Relaxed structures: Ni2AsBr

In Ni2AsBr, every As atom was replaced by P, Sb or Bi. Each began in the structure of Ni2AsBr, and the atoms and the lattice relaxed within its symmetry.

Ni2SbBr (P-4m2), held on the lattice of Ni2AsBr, relaxed in PBEsol:
{"group": "P-4m2", "cell": {"a": 3.265, "c": 6.692}, "sites": [["Br", "1d", 0, 0, 0.5], ["Ni", "2g", 0, 0.5, 0.7426], ["Sb", "1a", 0, 0, 0]]}
